Relaxed structures: CuGaSn2O6

One point defect at a time was put into CuGaSn2O6: Ga-on-Cu antisite; Ga vacancy; Cu-on-Ga antisite. The perfect cell has 40 atoms. Its lattice was held, and the atoms relaxed.

A neutral Ga-on-Cu antisite in CuGaSn2O6 (R3), 40-atom cell, relaxed in r2SCAN:
{"group": "R3", "cell": {"a": 10.621, "c": 13.869}, "sites": [["Cu", "9b", 0.1669, 0.3407, 0.7332], ["Ga", "3a", 0, 0, 0.3511], ["Ga", "3a", 0, 0, 0.6421], ["Ga", "9b", 0.1663, 0.8323, 0.9712], ["O", "9b", 0.0062, 0.6684, 0.5727], ["O", "9b", 0.0109, 0.1703, 0.5806], ["O", "9b", 0.024, 0.3445, 0.0865], ["O", "9b", 0.0395, 0.8186, 0.0714], ["O", "9b", 0.1539, 0.137, 0.7469], ["O", "9b", 0.1591, 0.0054, 0.2566], ["O", "9b", 0.1604, 0.4904, 0.5781], ["O", "9b", 0.1683, 0.1599, 0.4144], ["Sn", "3a", 0, 0, 0.1032], ["Sn", "3a", 0, 0, 0.8485], ["Sn", "9b", 0.0019, 0.4961, 0.8541], ["Sn", "9b", 0.0037, 0.5041, 0.1526]]}

A neutral Ga-on-Cu antisite in CuGaSn2O6 (R3), 40-atom cell, relaxed in PBEsol:
{"group": "R3", "cell": {"a": 10.638, "c": 13.881}, "sites": [["Cu", "9b", 0.1664, 0.3391, 0.7339], ["Ga", "3a", 0, 0, 0.351], ["Ga", "3a", 0, 0, 0.642], ["Ga", "9b", 0.166, 0.8323, 0.9714], ["O", "9b", 0.0071, 0.6695, 0.5735], ["O", "9b", 0.0112, 0.1708, 0.5805], ["O", "9b", 0.0233, 0.3425, 0.0852], ["O", "9b", 0.0367, 0.8188, 0.0716], ["O", "9b", 0.153, 0.1388, 0.7466], ["O", "9b", 0.158, 0.0063, 0.2557], ["O", "9b", 0.1606, 0.4895, 0.5789], ["O", "9b", 0.1702, 0.1604, 0.4132], ["Sn", "3a", 0, 0, 0.1068], ["Sn", "3a", 0, 0, 0.8494], ["Sn", "9b", 0.0023, 0.4966, 0.8543], ["Sn", "9b", 0.0034, 0.5037, 0.152]]}

A neutral Ga vacancy in CuGaSn2O6 (R3), 40-atom cell, relaxed in r2SCAN:
{"group": "R3", "cell": {"a": 10.621, "c": 13.869}, "sites": [["Cu", "3a", 0, 0, 0.3701], ["Cu", "9b", 0.0171, 0.5026, 0.3678], ["Ga", "9b", 0.0075, 0.5034, 0.6423], ["O", "9b", 0.0066, 0.1722, 0.904], ["O", "9b", 0.0115, 0.6707, 0.5838], ["O", "9b", 0.0166, 0.8337, 0.0836], ["O", "9b", 0.0194, 0.2036, 0.5865], ["O", "9b", 0.0316, 0.3368, 0.0781], ["O", "9b", 0.1585, 0.009, 0.2476], ["O", "9b", 0.1615, 0.6828, 0.0886], ["O", "9b", 0.1698, 0.1485, 0.7456], ["Sn", "3a", 0, 0, 0.1463], ["Sn", "3a", 0, 0, 0.8271], ["Sn", "9b", 0.0012, 0.4958, 0.152], ["Sn", "9b", 0.1654, 0.8317, 0.1918]]}

A neutral Ga vacancy in CuGaSn2O6 (R3), 40-atom cell, relaxed in PBEsol:
{"group": "R3", "cell": {"a": 10.638, "c": 13.881}, "sites": [["Cu", "3a", 0, 0, 0.3683], ["Cu", "9b", 0.0117, 0.5037, 0.3629], ["Ga", "9b", 0.0064, 0.5024, 0.6428], ["O", "9b", 0.0031, 0.171, 0.9074], ["O", "9b", 0.0125, 0.6732, 0.586], ["O", "9b", 0.0177, 0.8337, 0.0839], ["O", "9b", 0.0209, 0.2017, 0.5852], ["O", "9b", 0.0272, 0.3342, 0.0781], ["O", "9b", 0.1575, 0.0086, 0.2489], ["O", "9b", 0.1631, 0.6848, 0.0868], ["O", "9b", 0.1671, 0.1513, 0.7476], ["Sn", "3a", 0, 0, 0.1461], ["Sn", "3a", 0, 0, 0.8301], ["Sn", "9b", 0.0012, 0.4958, 0.1497], ["Sn", "9b", 0.1666, 0.8322, 0.1922]]}

A neutral Cu-on-Ga antisite in CuGaSn2O6 (R3), 40-atom cell, relaxed in r2SCAN:
{"group": "R3", "cell": {"a": 10.621, "c": 13.869}, "sites": [["Cu", "3a", 0, 0, 0.3934], ["Cu", "3a", 0, 0, 0.6336], ["Cu", "9b", 0.005, 0.5009, 0.3778], ["Ga", "9b", 0.0011, 0.5005, 0.6423], ["O", "9b", 0.0013, 0.1746, 0.9092], ["O", "9b", 0.0103, 0.6699, 0.5801], ["O", "9b", 0.015, 0.1864, 0.5794], ["O", "9b", 0.0255, 0.8431, 0.0809], ["O", "9b", 0.0307, 0.344, 0.0772], ["O", "9b", 0.155, 0.6827, 0.0828], ["O", "9b", 0.1586, 0.1439, 0.7486], ["O", "9b", 0.1636, 0.011, 0.243], ["Sn", "3a", 0, 0, 0.1498], ["Sn", "3a", 0, 0, 0.8441], ["Sn", "9b", 0.0015, 0.5008, 0.8538], ["Sn", "9b", 0.1643, 0.3334, 0.4844]]}

A neutral Cu-on-Ga antisite in CuGaSn2O6 (R3), 40-atom cell, relaxed in PBEsol:
{"group": "R3", "cell": {"a": 10.638, "c": 13.881}, "sites": [["Cu", "3a", 0, 0, 0.3973], ["Cu", "3a", 0, 0, 0.6332], ["Cu", "9b", 0.0029, 0.5003, 0.3748], ["Ga", "9b", 0.0009, 0.5003, 0.6421], ["O", "9b", 0.011, 0.6712, 0.5812], ["O", "9b", 0.0165, 0.1863, 0.5805], ["O", "9b", 0.0245, 0.8412, 0.0808], ["O", "9b", 0.0282, 0.3417, 0.0771], ["O", "9b", 0.1572, 0.1462, 0.7477], ["O", "9b", 0.1575, 0.684, 0.0825], ["O", "9b", 0.1598, 0.4924, 0.577], ["O", "9b", 0.1631, 0.0108, 0.2438], ["Sn", "3a", 0, 0, 0.1496], ["Sn", "3a", 0, 0, 0.8442], ["Sn", "9b", 0.0012, 0.5, 0.8545], ["Sn", "9b", 0.165, 0.3338, 0.4833]]}
